Relaxed structures: ScTaN2

In ScTaN2, one Sc atom in 8 was replaced by V, Y or Sb. All runs used one cell of 32 atoms, in which the atoms and the lattice relaxed.

ScTaN2 (P63/mmc), relaxed in PBEsol (VASP):
{"group": "P6_3/mmc", "cell": {"a": 3.048, "c": 10.523}, "sites": [["N", "4f", "1/3", "2/3", 0.1249], ["Sc", "2a", 0, 0, 0], ["Ta", "2d", "1/3", "2/3", 0.75]]}

V substituting for Sc in ScTaN2 (P63/mmc), 1 in 8, spin-polarized, relaxed in PBEsol (VASP):
{"group": "P-3m1", "cell": {"a": 6.072, "c": 10.501}, "sites": [["N", "2d", "1/3", "2/3", 0.1254], ["N", "2d", "1/3", "2/3", 0.3757], ["N", "6i", 0.1633, 0.3266, 0.6233], ["N", "6i", 0.1671, 0.3343, 0.8745], ["Sc", "1a", 0, 0, 0], ["Sc", "3e", 0, 0.5, 0], ["Sc", "3f", 0, 0.5, 0.5], ["Ta", "2d", "1/3", "2/3", 0.7487], ["Ta", "6i", 0.1662, 0.3324, 0.2509], ["V", "1b", 0, 0, 0.5]]}

Y substituting for Sc in ScTaN2 (P63/mmc), 1 in 8, relaxed in PBEsol (VASP):
{"group": "P-3m1", "cell": {"a": 6.125, "c": 10.584}, "sites": [["N", "2d", "1/3", "2/3", 0.1243], ["N", "2d", "1/3", "2/3", 0.3742], ["N", "6i", 0.1663, 0.3326, 0.8764], ["N", "6i", 0.1716, 0.3433, 0.6292], ["Sc", "1a", 0, 0, 0], ["Sc", "3e", 0, 0.5, 0], ["Sc", "3f", 0, 0.5, 0.5], ["Ta", "2d", "1/3", "2/3", 0.7528], ["Ta", "6i", 0.1672, 0.3344, 0.2483], ["Y", "1b", 0, 0, 0.5]]}

Sb substituting for Sc in ScTaN2 (P63/mmc), 1 in 8, relaxed in PBEsol (VASP):
{"group": "P-3m1", "cell": {"a": 6.127, "c": 10.631}, "sites": [["N", "2d", "1/3", "2/3", 0.1239], ["N", "2d", "1/3", "2/3", 0.374], ["N", "6i", 0.1663, 0.3326, 0.8768], ["N", "6i", 0.1715, 0.3431, 0.6303], ["Sb", "1b", 0, 0, 0.5], ["Sc", "1a", 0, 0, 0], ["Sc", "3e", 0, 0.5, 0], ["Sc", "3f", 0, 0.5, 0.5], ["Ta", "2d", "1/3", "2/3", 0.7558], ["Ta", "6i", 0.1676, 0.3352, 0.2471]]}
